Relaxed structures: Pb2SbVO6

In Pb2SbVO6, every Pb atom was replaced by Sr or Sn. Each began in the structure of Pb2SbVO6, and the atoms and the lattice relaxed within its symmetry.

Sr2SbVO6 (P4/mmm), spin-polarized, unstable to distortion according to a learned potential, relaxed in PBEsol (VASP):
{"group": "P4/mmm", "cell": {"a": 3.953, "c": 8.036}, "sites": [["O", "2e", 0, 0.5, 0.5], ["O", "2f", 0, 0.5, 0], ["O", "2g", 0, 0, 0.2514], ["Sb", "1a", 0, 0, 0], ["Sr", "2h", 0.5, 0.5, 0.275], ["V", "1b", 0, 0, 0.5]]}

Sn2SbVO6 (Pmm2), spin-polarized, unstable to distortion according to a learned potential, relaxed in PBEsol (VASP):
{"group": "Pmm2", "cell": {"a": 3.942, "b": 7.741, "c": 4.636}, "sites": [["O", "1a", 0, 0, 0.5257], ["O", "1b", 0, 0.5, 0.5267], ["O", "1c", 0.5, 0, 0.9746], ["O", "1d", 0.5, 0.5, 0.0515], ["O", "2h", 0.5, 0.2698, 0.5436], ["Sb", "1c", 0.5, 0, 0.3944], ["Sn", "2g", 0, 0.2558, 0.8259], ["V", "1d", 0.5, 0.5, 0.4078]]}

Sn2SbVO6 (Pmm2), held on the lattice of Pb2SbVO6, spin-polarized, relaxed in PBEsol (VASP):
{"group": "Pmm2", "cell": {"a": 4.049, "b": 7.983, "c": 4.092}, "sites": [["O", "1a", 0, 0, 0.5111], ["O", "1b", 0, 0.5, 0.5236], ["O", "1c", 0.5, 0, 0.9608], ["O", "1d", 0.5, 0.5, 0.0024], ["O", "2h", 0.5, 0.2643, 0.5334], ["Sb", "1c", 0.5, 0, 0.4453], ["Sn", "2g", 0, 0.2667, 0.8467], ["V", "1d", 0.5, 0.5, 0.4163]]}
